Trigonal GdSc4In3O12 from first principles

GdSc4In3O12 was built from La2O3 (P-3m1) by replacing La by Gd, then making a 4 + 4 superlattice of Gd and Sc (0001) planes, then replacing 75% of the Gd by In in an ordered pattern.

Structure relaxed by PBE in a DFT program. Also run on that structure: the hybrid B3LYP.

Computing times, on virtual CPUs of a shared Intel Xeon (Granite Rapids) server
Method | k-points | One run
PBE | 7×7×1 | 2 min on 2 CPUs
B3LYP | 4×4×1 | 5.8 min on 2 CPUs
One run is the wall time to compute the 20-atom cell from scratch, at fixed geometry with those k-points, plus any analysis of its bands, orbitals and charges, which differs between methods.

A machine-learned potential finds that this structure, once disturbed, distorts and gains at least 57 meV per atom. PBE: Without U the 4f levels lie too near the Fermi level. B3LYP: An open 4f shell can settle in one of several states, which need not be the lowest. The spins were started parallel, and another order may lie lower.

The crystal is trigonal (P3m1). Its primitive cell in POSCAR format:
GdSc4In3O12
1.0
3.4487 0 0
-1.7243 2.9866 0
0 0 23.8228
O Sc In Gd
12 4 3 1
Direct
0.3333 0.6667 0.1006
0.3333 0.6667 0.34
0.3333 0.6667 0.5727
0.3333 0.6667 0.838
0.6667 0.3333 0.1764
0.6667 0.3333 0.409
0.6667 0.3333 0.6485
0.6667 0.3333 0.919
0 0 0.0102
0 0 0.2586
0 0 0.4905
0 0 0.7394
0.3333 0.6667 0.1996
0.3333 0.6667 0.4319
0.6667 0.3333 0.3166
0.6667 0.3333 0.5488
0.3333 0.6667 0.6767
0.3333 0.6667 0.9481
0.6667 0.3333 0.0715
0.6667 0.3333 0.804

Method | Band gap (eV) | Formation energy (eV/atom) | Spin moment per atom (μB) | Volume per atom (Å³)
PBE | 1.32 | −2.622 | 0.35 | 12.27
B3LYP | 2.81 | n/a | 0.35 | n/a

In PBE the valence edge is mainly O p; the conduction edge is mainly O p and In s.

At 0 K, the machine-learned potential MACE-MPA-0 finds it unstable against strain.